Relaxed structures: GeHg2SnO5

In GeHg2SnO5, every Ge atom was replaced by Mg, Ca or Sr. Each began in the structure of GeHg2SnO5, and the atoms and the lattice relaxed within its symmetry.

MgHg2SnO5 (P3m1), unstable to distortion according to a learned potential, relaxed in r2SCAN+D3(BJ) (VASP):
{"group": "P3m1", "cell": {"a": 3.24, "c": 13.447}, "sites": [["Hg", "1b", "1/3", "2/3", 0.9159], ["Hg", "1c", "2/3", "1/3", 0.1427], ["Mg", "1a", 0, 0, 0.353], ["O", "1a", 0, 0, 0.0236], ["O", "1b", "1/3", "2/3", 0.243], ["O", "1b", "1/3", "2/3", 0.5715], ["O", "1c", "2/3", "1/3", 0.3962], ["O", "1c", "2/3", "1/3", 0.7158], ["Sn", "1a", 0, 0, 0.6383]]}

MgHg2SnO5 (P3m1), unstable to distortion according to a learned potential, relaxed in PBE+D3(BJ) (VASP):
{"group": "P3m1", "cell": {"a": 3.271, "c": 13.518}, "sites": [["Hg", "1b", "1/3", "2/3", 0.9155], ["Hg", "1c", "2/3", "1/3", 0.1421], ["Mg", "1a", 0, 0, 0.3535], ["O", "1a", 0, 0, 0.0232], ["O", "1b", "1/3", "2/3", 0.2416], ["O", "1b", "1/3", "2/3", 0.5713], ["O", "1c", "2/3", "1/3", 0.3949], ["O", "1c", "2/3", "1/3", 0.7181], ["Sn", "1a", 0, 0, 0.6398]]}

CaHg2SnO5 (P3m1), unstable to distortion according to a learned potential, relaxed in PBE+D3(BJ) (VASP):
{"group": "P3m1", "cell": {"a": 3.458, "c": 11.825}, "sites": [["Ca", "1a", 0, 0, 0.3535], ["Hg", "1b", "1/3", "2/3", 0.8818], ["Hg", "1c", "2/3", "1/3", 0.121], ["O", "1a", 0, 0, 0.9894], ["O", "1b", "1/3", "2/3", 0.2315], ["O", "1b", "1/3", "2/3", 0.5973], ["O", "1c", "2/3", "1/3", 0.4526], ["O", "1c", "2/3", "1/3", 0.7435], ["Sn", "1a", 0, 0, 0.6295]]}
